Relaxed structures: Ag2GeO3

Films of Ag2GeO3 with (100) faces were cut to different thicknesses. Each has the bulk's composition, and bare surfaces. The in-plane lattice was held at the bulk's, and all atoms relaxed.

The (100) surface of Ag2GeO3 (Pmmn), 4.6 Å film, relaxed in PBEsol:
18
Lattice="10.9621 0 0 0 4.8522 0 0 0 16.0454" pbc="T T F"
O 1.211 1.881 6.393
O 4.27 1.881 6.393
Ge 2.741 1.111 6.514
O 8.222 0.159 6.572
Ag 6.256 1.017 6.581
Ag 10.188 1.017 6.581
O 6.756 2.956 8.023
O 9.687 2.956 8.023
Ag 0.667 3.771 8.023
Ag 4.814 3.771 8.023
Ge 8.222 3.965 8.023
O 2.741 4.813 8.023
O 8.222 0.159 9.474
Ag 6.256 1.017 9.465
Ag 10.188 1.017 9.465
Ge 2.741 1.111 9.531
O 1.211 1.881 9.652
O 4.27 1.881 9.652

The (100) surface of Ag2GeO3 (Pmmn), 4.6 Å film, relaxed in r2SCAN:
18
Lattice="11.119 0 0 0 4.8585 0 0 0 16.0454" pbc="T T F"
O 1.235 1.78 6.224
O 4.324 1.78 6.224
Ag 6.417 1.058 6.537
Ag 10.262 1.058 6.537
Ge 2.78 1.225 6.544
O 8.339 0.065 6.568
O 2.78 0.096 8.023
O 6.865 2.933 8.023
O 9.814 2.933 8.023
Ag 0.61 3.873 8.023
Ag 4.95 3.873 8.023
Ge 8.339 3.913 8.023
O 8.339 0.065 9.478
Ag 6.417 1.058 9.509
Ag 10.262 1.058 9.509
Ge 2.78 1.225 9.502
O 1.235 1.78 9.821
O 4.324 1.78 9.821

The (100) surface of Ag2GeO3 (Pmmn), 6.1 Å film, relaxed in PBEsol:
24
Lattice="10.9621 0 0 0 4.8522 0 0 0 17.5681" pbc="T T F"
O 1.223 1.87 6.161
O 4.258 1.87 6.161
Ag 6.189 1.037 6.622
Ag 10.254 1.037 6.622
O 8.222 0.266 6.697
Ge 2.741 1.334 6.672
O 2.741 0.039 7.936
Ge 8.222 3.868 7.908
Ag 0.7 3.816 8.01
Ag 4.781 3.816 8.01
O 6.76 2.931 8.074
O 9.684 2.931 8.074
O 1.279 1.921 9.494
O 4.202 1.921 9.494
Ag 6.181 1.036 9.558
Ag 10.262 1.036 9.558
O 8.222 4.813 9.632
Ge 2.741 0.984 9.66
Ge 8.222 3.518 10.896
Ag 0.708 3.816 10.946
Ag 4.773 3.816 10.946
O 2.741 4.586 10.871
O 6.704 2.982 11.407
O 9.74 2.982 11.407

The (100) surface of Ag2GeO3 (Pmmn), 6.1 Å film, relaxed in r2SCAN:
24
Lattice="11.119 0 0 0 4.8585 0 0 0 17.5681" pbc="T T F"
O 1.267 1.862 6.167
O 4.292 1.862 6.167
Ag 6.282 1.051 6.598
Ag 10.396 1.051 6.598
O 8.339 0.273 6.737
Ge 2.78 1.322 6.655
O 2.78 0.07 7.932
Ge 8.339 3.868 7.916
Ag 0.712 3.798 7.993
Ag 4.847 3.798 7.993
O 6.878 2.952 8.066
O 9.801 2.952 8.066
O 1.318 1.907 9.502
O 4.241 1.907 9.502
Ag 6.272 1.06 9.575
Ag 10.407 1.06 9.575
O 8.339 4.789 9.637
Ge 2.78 0.99 9.652
O 2.78 4.585 10.831
Ge 8.339 3.537 10.913
Ag 0.723 3.808 10.97
Ag 4.837 3.808 10.97
O 6.827 2.997 11.402
O 9.852 2.997 11.402

The (100) surface of Ag2GeO3 (Pmmn), 7.6 Å film, relaxed in PBEsol:
30
Lattice="10.9621 0 0 0 4.8522 0 0 0 19.0908" pbc="T T F"
O 1.21 1.63 6.02
O 4.271 1.63 6.02
Ag 6.234 0.973 6.545
Ag 10.209 0.973 6.545
Ge 2.741 1.185 6.546
O 8.222 0.199 6.683
O 6.737 2.871 7.901
O 9.706 2.871 7.901
Ge 8.222 3.805 7.923
O 2.741 0.097 8.046
Ag 0.607 3.927 8.087
Ag 4.874 3.927 8.087
Ge 2.741 1.221 9.545
Ag 6.295 1.153 9.545
Ag 10.148 1.153 9.545
O 1.251 2.094 9.545
O 4.23 2.094 9.545
O 8.222 4.73 9.545
O 2.741 0.097 11.045
Ag 0.607 3.927 11.004
Ag 4.874 3.927 11.004
O 6.737 2.871 11.19
O 9.706 2.871 11.19
Ge 8.222 3.805 11.168
O 8.222 0.199 12.408
Ag 6.234 0.973 12.546
Ag 10.209 0.973 12.546
Ge 2.741 1.185 12.545
O 1.21 1.63 13.071
O 4.271 1.63 13.071

The (100) surface of Ag2GeO3 (Pmmn), 7.6 Å film, relaxed in r2SCAN:
30
Lattice="11.119 0 0 0 4.8585 0 0 0 19.0908" pbc="T T F"
O 1.255 1.647 6.073
O 4.305 1.647 6.073
Ag 6.337 0.986 6.514
Ag 10.342 0.986 6.514
Ge 2.78 1.188 6.564
O 8.339 0.187 6.696
O 6.86 2.887 7.902
O 9.818 2.887 7.902
Ge 8.339 3.807 7.925
O 2.78 0.119 8.054
Ag 0.611 3.902 8.052
Ag 4.949 3.902 8.052
Ge 2.78 1.223 9.545
Ag 6.401 1.167 9.545
Ag 10.278 1.167 9.545
O 1.298 2.079 9.545
O 4.262 2.079 9.545
O 8.339 4.704 9.545
O 2.78 0.119 11.037
Ag 0.611 3.902 11.039
Ag 4.949 3.902 11.039
O 6.86 2.887 11.189
O 9.818 2.887 11.189
Ge 8.339 3.807 11.166
O 8.339 0.187 12.395
Ge 2.78 1.188 12.527
Ag 6.337 0.986 12.577
Ag 10.342 0.986 12.577
O 1.255 1.647 13.018
O 4.305 1.647 13.018

The (100) surface of Ag2GeO3 (Pmmn), 9.1 Å film, relaxed in PBEsol:
36
Lattice="10.9621 0 0 0 4.8522 0 0 0 20.6135" pbc="T T F"
O 1.219 1.688 6.027
O 4.262 1.688 6.027
Ag 6.211 1.019 6.582
Ag 10.232 1.019 6.582
Ge 2.741 1.235 6.582
O 8.222 0.271 6.74
Ge 8.222 3.84 7.928
O 2.741 0.086 8.017
O 6.743 2.915 7.975
O 9.7 2.915 7.975
Ag 0.645 3.913 8.051
Ag 4.836 3.913 8.051
O 1.264 2.079 9.402
O 4.218 2.079 9.402
Ag 6.194 1.07 9.553
Ag 10.249 1.07 9.553
Ge 2.741 1.193 9.567
O 8.222 4.771 9.622
O 2.741 0.081 10.991
Ge 8.222 3.659 11.046
Ag 0.713 3.782 11.061
Ag 4.768 3.782 11.061
O 6.745 2.773 11.212
O 9.699 2.773 11.212
Ag 6.126 0.939 12.563
Ag 10.317 0.939 12.563
O 1.262 1.938 12.639
O 4.219 1.938 12.639
O 8.222 4.767 12.597
Ge 2.741 1.012 12.685
O 2.741 4.582 13.873
Ge 8.222 3.617 14.031
Ag 0.73 3.833 14.031
Ag 4.751 3.833 14.031
O 6.7 3.165 14.586
O 9.743 3.165 14.586

The (100) surface of Ag2GeO3 (Pmmn), 9.1 Å film, relaxed in r2SCAN:
36
Lattice="11.119 0 0 0 4.8585 0 0 0 20.6135" pbc="T T F"
O 1.264 1.743 6.066
O 4.295 1.743 6.066
Ag 6.308 1.068 6.556
Ag 10.37 1.068 6.556
Ge 2.78 1.268 6.587
O 8.339 0.307 6.786
Ge 8.339 3.877 7.949
O 2.78 0.126 8
O 6.865 2.967 7.988
O 9.814 2.967 7.988
Ag 0.658 3.909 7.998
Ag 4.901 3.909 7.998
O 1.31 2.074 9.396
O 4.25 2.074 9.396
Ag 6.283 1.1 9.539
Ag 10.395 1.1 9.539
Ge 2.78 1.201 9.56
O 8.339 4.766 9.649
O 2.78 0.092 10.964
Ge 8.339 3.658 11.054
Ag 0.724 3.759 11.075
Ag 4.836 3.759 11.075
O 6.869 2.784 11.218
O 9.809 2.784 11.218
Ag 6.218 0.949 12.615
Ag 10.461 0.949 12.615
O 1.305 1.891 12.625
O 4.254 1.891 12.625
O 8.339 4.732 12.613
Ge 2.78 0.981 12.665
O 2.78 4.551 13.827
Ge 8.339 3.59 14.027
Ag 0.749 3.791 14.058
Ag 4.811 3.791 14.058
O 6.824 3.115 14.547
O 9.855 3.115 14.547
